Co2Al3 (C2/m)

The starting structure is that of Al (Fm-3m), with 2/5 of the Al replaced by Co in one ordered arrangement.

The geometry is from PBEsol (VASP, 450 eV cutoff) under symmetry constraints. Values from the machine-learned potential PET-OMat-S and SCAN (GPAW) follow a separate relaxation.

Computing times, on virtual CPUs of a shared server
Method | k-points | One run
PBEsol (VASP) | 14×14×14 | not given
SCAN (GPAW) | 14×14×14 | 33 min on 8 CPUs
PET-OMat-S | n/a | under 1 s on 1 CPU
One run is the wall time to compute the 5-atom cell from scratch, at fixed geometry with those k-points, plus any analysis of its bands, orbitals and charges, which differs between methods.

The density of states is a broadened average over interpolated bands, and can be 20% or more from the value at the Fermi level itself. The properties listed below are for a state with no moment on Co.

Property | Method and value
Formation energy (eV/atom) | PBEsol gives −0.378, PET-OMat-S gives −0.369
Bulk modulus (GPa) | PET-OMat-S gives 105
Density of states within 0.4 eV of E_F (states/eV per atom) | PBEsol gives 0.54, SCAN gives 0.48

At 0 K, PET-OMat-S finds no imaginary vibration in a supercell of 80 atoms.

The crystal is monoclinic (C2/m). Its primitive cell in JSON:
{"lattice_angstrom": [[0.0, -2.7341, 0.0], [-4.2838, 1.3671, 0.0579], [-1.0942, 1.3671, -5.5529]], "species": ["Al", "Al", "Al", "Co", "Co"], "fractional": [[0.0, 0.0, 0.0], [0.1619, 0.6183, 0.7055], [0.8381, 0.3817, 0.2945], [0.5853, 0.8208, 0.3498], [0.4147, 0.1792, 0.6502]]}